Relaxed structures: Zr2Au

Films of Zr2Au with (100) faces were cut to different thicknesses. Each has the bulk's composition, and bare surfaces. The in-plane lattice was held at the bulk's, and all atoms relaxed.

The (100) surface of Zr2Au (I4/mmm), 5.0 Å film, relaxed in r2SCAN:
9
Lattice="3.2973 0 0 0 11.6635 0 0 0 16.3131" pbc="T T F"
Au 1.649 5.832 6.525
Zr 1.649 1.955 6.717
Zr 1.649 9.709 6.717
Au 0 0 8.157
Zr 0 4.116 8.157
Zr 0 7.547 8.157
Zr 1.649 1.955 9.597
Zr 1.649 9.709 9.597
Au 1.649 5.832 9.788

The (100) surface of Zr2Au (I4/mmm), 6.6 Å film, relaxed in r2SCAN:
12
Lattice="3.2973 0 0 0 11.6635 0 0 0 17.9696" pbc="T T F"
Zr 1.649 2.244 6.618
Zr 1.649 9.419 6.618
Au 1.649 5.832 6.767
Au 0 0 7.462
Zr 0 4.113 8.346
Zr 0 7.551 8.346
Zr 1.649 1.719 9.624
Zr 1.649 9.945 9.624
Au 1.649 5.832 10.508
Au 0 0 11.203
Zr 0 3.588 11.352
Zr 0 8.076 11.352

The (100) surface of Zr2Au (I4/mmm), 8.3 Å film, relaxed in r2SCAN:
15
Lattice="3.2973 0 0 0 11.6635 0 0 0 19.6262" pbc="T T F"
Zr 1.649 2.017 6.619
Zr 1.649 9.647 6.619
Au 1.649 5.832 6.704
Au 0 0 7.827
Zr 0 3.954 8.189
Zr 0 7.71 8.189
Zr 1.649 1.724 9.813
Au 1.649 5.832 9.813
Zr 1.649 9.94 9.813
Zr 0 3.954 11.437
Zr 0 7.71 11.437
Au 0 0 11.799
Au 1.649 5.832 12.922
Zr 1.649 2.017 13.007
Zr 1.649 9.647 13.007

The (100) surface of Zr2Au (I4/mmm), 9.9 Å film, relaxed in PBE:
18
Lattice="3.3099 0 0 0 11.6714 0 0 0 21.2827" pbc="T T F"
Au 1.655 5.836 6.544
Zr 1.655 2.114 6.662
Zr 1.655 9.558 6.662
Au 0 0 7.907
Zr 0 4.132 8.199
Zr 0 7.54 8.199
Zr 1.655 1.916 9.727
Zr 1.655 9.755 9.727
Au 1.655 5.836 10.118
Au 0 0 11.165
Zr 0 3.919 11.556
Zr 0 7.752 11.556
Zr 1.655 1.704 13.084
Zr 1.655 9.967 13.084
Au 1.655 5.836 13.375
Zr 0 3.722 14.621
Zr 0 7.949 14.621
Au 0 0 14.739

The (100) surface of Zr2Au (I4/mmm), 9.9 Å film, relaxed in r2SCAN:
18
Lattice="3.2973 0 0 0 11.6635 0 0 0 21.2827" pbc="T T F"
Au 1.649 5.832 6.577
Zr 1.649 2.083 6.667
Zr 1.649 9.581 6.667
Au 0 0 7.926
Zr 0 4.121 8.198
Zr 0 7.543 8.198
Zr 1.649 1.907 9.739
Zr 1.649 9.757 9.739
Au 1.649 5.832 10.119
Au 0 0 11.164
Zr 0 3.925 11.544
Zr 0 7.738 11.544
Zr 1.649 1.711 13.085
Zr 1.649 9.952 13.085
Au 1.649 5.832 13.356
Zr 0 3.749 14.616
Zr 0 7.914 14.616
Au 0 0 14.706
